NaAgGa2Br8 (Amm2)

NaAgGa2Br8 was derived from NaBF4 (Cmcm) by replacing F by Br, then replacing B by Ga, then replacing 50% of the Na by Ag in an ordered pattern.

How was it computed?
Structure relaxed by PBE+D3(BJ) in the program VASP. Also run on that structure: the hybrid PBE0 (VASP). Relaxed separately: the machine-learned potential MACE-MPA-0+D3(BJ).

Computing times, on virtual CPUs of a shared server
Method | k-points | One run
PBE+D3(BJ) (VASP) | 4×4×3 | 5.3 min on 1 CPU
r2SCAN+D3(BJ) (VASP) | 4×4×3 | 3.2 min on 4 CPUs
PBE0 (VASP) | 2×2×2 | 4.4 min on 4 CPUs
MACE-MPA-0+D3(BJ) | n/a | under 1 s on 1 CPU
One run is the wall time to compute the 12-atom cell from scratch, at fixed geometry with those k-points, plus any analysis of its bands, orbitals and charges, which differs between methods.

A machine-learned potential finds that this structure, once disturbed, distorts and gains at least 10 meV per atom. The formation energy's elemental references include the Br2 molecule.

Where are the atoms?
data_NaAgGa2Br8
_symmetry_space_group_name_H-M 'Amm2'
_symmetry_Int_Tables_number 38
_cell_length_a 10.634
_cell_length_b 10.565
_cell_length_c 7.115
_cell_angle_alpha 90
_cell_angle_beta 90
_cell_angle_gamma 90
loop_
_atom_site_label
_atom_site_fract_x
_atom_site_fract_y
_atom_site_fract_z
Ga1 0.5 0 0.061
Ga2 0 0 0.9359
Br1 0.3267 0 0.2719
Br2 0.1798 0 0.741
Br3 0 0.1802 0.1322
Br4 0.5 0.3242 0.3555
Ag1 0.5 0 0.564
Na1 0 0 0.438

What is known of its stability?
At 0 K, MACE-MPA-0+D3(BJ) finds a vibration that is very soft or unstable.

What does the calculation predict?
Property | PBE+D3(BJ) | PBE0 | MACE-MPA-0+D3(BJ)
Band gap (eV) | 2.72 | 4.79 | n/a
Formation energy (eV/atom) | −1.047 | n/a | −1.119
Volume per atom (Å³) | 33.31 | n/a | 33.89
Harmonic-mean electron mass (m_e) | 0.500 | n/a | n/a

In PBE+D3(BJ) the gap is indirect; the valence edge is mainly Br p and Ag d; the conduction edge is mainly Br p and Ga s.